Crystal record: K2InCoF6 (Fm-3m)

K2InCoF6 was derived from K2TlCrF6 (Fm-3m) by replacing Cr by Co, then replacing Tl by In.

The geometry is from PBE (Quantum ESPRESSO, 50 Ry cutoff) under symmetry constraints. Values from the machine-learned potential PET-OMat-S follow a separate relaxation.

Computing times, on virtual CPUs of a shared server
Method | k-points | One run
PBE (Quantum ESPRESSO) | 6×6×6 | 2.4 min on 8 CPUs
PET-OMat-S | n/a | under 1 s on 1 CPU
One run is the wall time to compute the 10-atom cell from scratch, at fixed geometry with those k-points, plus any analysis of its bands, orbitals and charges, which differs between methods.

A machine-learned potential finds that this structure, once disturbed, distorts and gains at least 39 meV per atom. Relaxed with PBE (VASP) in place of PBE (Quantum ESPRESSO), this cell has a mean distance from the Tl site to its 6 nearest neighbours of 2.21 Å in place of 2.25 Å, so its geometry is uncertain. The density of states is a broadened average over interpolated bands, and can be 20% or more from the value at the Fermi level itself. PBE often misses the gap of magnetic compounds like this one. The spins were started parallel, and another order may lie lower.

Cubic, Fm-3m (No. 225), with a = 8.641 Å
F 24e (0, 0, 0.239)
K 8c (1/4, 1/4, 1/4)
Co 4a (0, 0, 0)
In 4b (0, 0, 1/2)

At 0 K, PET-OMat-S finds it unstable, with imaginary vibration at the zone centre (down to 67i cm⁻¹).

Formation energy (eV/atom): PBE gives −2.250
Spin moment per atom (μB): PBE gives 0.22
Volume per atom (Å³): PBE gives 16.13, PET-OMat-S gives 16.29
Bulk modulus (GPa): PET-OMat-S gives 57
Density of states at E_F (states/eV per atom): PBE gives 0.90

It has no band gap in PBE, and the states at the Fermi level are mainly Co d.